Crystal record: CaAuP (F-43m)

CaAuP was derived from CaAuBi (F-43m) by replacing Bi by P.

How was it computed?
We optimised the atoms and lattice with plane-wave PBEsol in VASP, keeping the symmetry. For comparison we relaxed it with the machine-learned potential PET-OMAD-S and LDA (ABINIT).

Computing times, on virtual CPUs of a shared Intel Xeon server
Method | k-points | One run
PBEsol (VASP) | 9×9×9 | not given
LDA (ABINIT) | 9×9×9 | 4.8 min on 1 CPU
HSE06 (VASP) | 5×5×5 | not given
PET-OMAD-S | n/a | under 1 s on 1 CPU
One run is the wall time to compute the 3-atom cell from scratch, at fixed geometry with those k-points, plus any analysis of its bands, orbitals and charges, which differs between methods.

A machine-learned potential finds that this structure, once disturbed, distorts and gains at least 251 meV per atom. The formation energy's elemental references include orthorhombic P.

Where are the atoms?
Cubic, F-43m (No. 216), with a = 6.360 Å
Ca 4a (0, 0, 0)
Au 4d (1/4, 1/4, 3/4)
P 4b (0, 0, 1/2)

What is known of its stability?
At 0 K, PBEsol finds it unstable against strain, though LDA finds no imaginary vibration at the zone centre.

What does the calculation predict?
Method | Formation energy (eV/atom) | Volume per atom (Å³) | Highest TO phonon at Γ (cm⁻¹)
PBEsol | −0.623 | 21.44 | 231
PET-OMAD-S | −0.617 | 21.38 | 232
LDA | −0.687 | 20.69 | 241

It has no band gap in PBEsol.